Trigonal TlNiRhCl6 from first principles

This crystal was derived from KNiRhCl6 (P312) by rearranging the Ni and Rh atoms into a pattern of space group P-31m, then replacing K by Tl.

The geometry is from r2SCAN+rVV10 (VASP, 450 eV cutoff) under symmetry constraints. Single-point runs followed with the hybrid HSE06 (VASP). Values from rev-vdW-DF2 (VASP) follow a separate relaxation.

Computing times, on virtual CPUs of a shared Intel Xeon server
Method | k-points | One run
r2SCAN+rVV10 (VASP) | 4×4×2 | not given
rev-vdW-DF2 (VASP) | 4×4×2 | not given
M05-2X (VASP) | 2×2×1 | not given
HSE06 (VASP) | 2×2×1 | not given
PBEsol+DMFT (w2dynamics) | 6×6×2 | 20 min on 8 CPUs
One run is the wall time to compute the 18-atom cell from scratch, at fixed geometry with those k-points, plus any analysis of its bands, orbitals and charges, which differs between methods. DMFT's k-points and times are for primitive cells, which can have fewer atoms, and one run covers its bands and all the iterations of its loop.

Spin-orbit coupling is left out of the properties listed below, though the crystal holds Tl. The spins were started parallel, and another order may lie lower.

data_TlNiRhCl6
_symmetry_space_group_name_H-M 'P-31m'
_symmetry_Int_Tables_number 162
_cell_length_a 6.112
_cell_length_b 6.112
_cell_length_c 14.189
_cell_angle_alpha 90
_cell_angle_beta 90
_cell_angle_gamma 120
loop_
_atom_site_label
_atom_site_fract_x
_atom_site_fract_y
_atom_site_fract_z
Cl1 0 0.6305 0.0967
Cl2 0 0.3549 0.4087
Tl1 0 0 0.2184
Ni1 0.3333 0.6667 0
Rh1 0.3333 0.6667 0.5

Property | r2SCAN+rVV10 | HSE06 | rev-vdW-DF2
Band gap (eV) | 0.50 | 1.24 | 0.20
Formation energy (eV/atom) | −0.978 | n/a | −0.794
Spin moment per atom (μB) | 0.22 | 0.22 | 0.22
Volume per atom (Å³) | 25.51 | n/a | 25.53
Harmonic-mean hole mass (m_e) | 0.74 | n/a | n/a

In r2SCAN+rVV10 the valence edge is mainly Cl p and Ni d; the conduction edge is mainly Rh d and Cl p. M05-2X typically makes a semiconductor's gap 2.1 eV too wide. The hybrid M05-2X in the program VASP disagrees on the band gap, giving 3.75 eV. OFR2 in the program VASP has no result, as it failed a test of convergence. Dynamical mean-field theory (PBEsol+DMFT in w2dynamics; U = 8.9 eV and J = 0.93 eV on Ni d; a static U of 4 eV on Cl p) describes the paramagnet at 600 K. Such results depend on U and J, and a gap is typically 0.6 eV off. The paramagnet is an insulator, whose states are 33% Ni d just below the gap and 0% just above. It has a gap of about 1.0 eV and unscreened d moments of up to 1.9 μB.